Computed properties of In4AlP5 (Imm2)

The starting structure is that of InP (F-43m), with 1/5 of the In replaced by Al in one ordered arrangement.

We optimised the atoms and lattice with plane-wave PBE in Quantum ESPRESSO, keeping the symmetry. We then ran SCAN (GPAW) and rVV10 (VASP) on the result. For comparison we relaxed it with the machine-learned potential PET-OMat-S.

Computing times, on virtual CPUs of a shared server
Method | k-points | One run
PBE (Quantum ESPRESSO) | 6×6×6 | 3.2 min on 8 CPUs
rVV10 (VASP) | 6×6×6 | not given
SCAN (GPAW) | 6×6×6 | not given
PET-OMat-S | n/a | under 1 s on 1 CPU
One run is the wall time to compute the 10-atom cell from scratch, at fixed geometry with those k-points, plus any analysis of its bands, orbitals and charges, which differs between methods.

The formation energy's elemental references include orthorhombic P.

data_In4AlP5
_symmetry_space_group_name_H-M 'Imm2'
_symmetry_Int_Tables_number 44
_cell_length_a 4.143
_cell_length_b 20.726
_cell_length_c 5.856
_cell_angle_alpha 90
_cell_angle_beta 90
_cell_angle_gamma 90
loop_
_atom_site_label
_atom_site_fract_x
_atom_site_fract_y
_atom_site_fract_z
Al1 0 0 0.0029
P1 0 0.3004 0.2421
P2 0 0.0934 0.2408
P3 0 0.5 0.2826
In1 0 0.1973 0.9985
In2 0 0.4039 0.0009

Al has 4 P at 2.38 to 2.44 Å; In has 4 P at 2.56 to 2.59 Å.

At 0 K, PET-OMat-S finds no imaginary vibration in a supercell of 80 atoms.

Band gap (eV): PBE gives 0.83, SCAN gives 1.21, rVV10 gives 0.70
Formation energy (eV/atom): PBE gives −0.313, PET-OMat-S gives −0.306
Volume per atom (Å³): PBE gives 25.14, PET-OMat-S gives 25.16
Bulk modulus (GPa): PET-OMat-S gives 63
Harmonic-mean electron mass (m_e): PBE gives 0.074, rVV10 gives 0.063
Harmonic-mean hole mass (m_e): PBE gives 0.17, rVV10 gives 0.15

In PBE the gap is direct; the valence edge is mainly P p; the conduction edge is mainly In s and P s.